Relaxed structures: Sn3Ge5Se7Te

In Sn3Ge5Se7Te, every Ge atom was replaced by Zn or Pb. Each began in the structure of Sn3Ge5Se7Te, and the atoms and the lattice relaxed within its symmetry.

Sn3Zn5Se7Te (Pm), relaxed in LDA (CP2K):
{"group": "Pm", "cell": {"a": 8.908, "b": 3.944, "c": 11.831, "beta": 95.57}, "sites": [["Se", "1a", 0.034, 0, 0.6638], ["Se", "1a", 0.2275, 0, 0.1417], ["Se", "1a", 0.5011, 0, 0.6227], ["Se", "1a", 0.6567, 0, 0.0837], ["Se", "1b", 0.3419, 0.5, 0.8957], ["Se", "1b", 0.5064, 0.5, 0.3561], ["Se", "1b", 0.741, 0.5, 0.8386], ["Sn", "1a", 0.3032, 0, 0.382], ["Sn", "1a", 0.9452, 0, 0.8859], ["Sn", "1b", 0.7099, 0.5, 0.6081], ["Te", "1b", 0.9427, 0.5, 0.3629], ["Zn", "1a", 0.4429, 0, 0.8148], ["Zn", "1a", 0.8252, 0, 0.2501], ["Zn", "1b", 0.1064, 0.5, 0.1956], ["Zn", "1b", 0.1611, 0.5, 0.7358], ["Zn", "1b", 0.555, 0.5, 0.1626]]}

Sn3Pb5Se7Te (Pm), relaxed in LDA (CP2K):
{"group": "Pm", "cell": {"a": 8.48, "b": 4.24, "c": 12.088, "beta": 90.09}, "sites": [["Pb", "1a", 0.3766, 0, 0.8698], ["Pb", "1a", 0.8634, 0, 0.3683], ["Pb", "1b", 0.1253, 0.5, 0.1169], ["Pb", "1b", 0.1254, 0.5, 0.631], ["Pb", "1b", 0.6264, 0.5, 0.1189], ["Se", "1a", 0.3761, 0, 0.1321], ["Se", "1a", 0.3796, 0, 0.629], ["Se", "1a", 0.8698, 0, 0.633], ["Se", "1a", 0.8744, 0, 0.1269], ["Se", "1b", 0.12, 0.5, 0.8774], ["Se", "1b", 0.6197, 0.5, 0.382], ["Se", "1b", 0.6287, 0.5, 0.8759], ["Sn", "1a", 0.3876, 0, 0.3683], ["Sn", "1a", 0.874, 0, 0.8688], ["Sn", "1b", 0.6243, 0.5, 0.623], ["Te", "1b", 0.1287, 0.5, 0.3786]]}
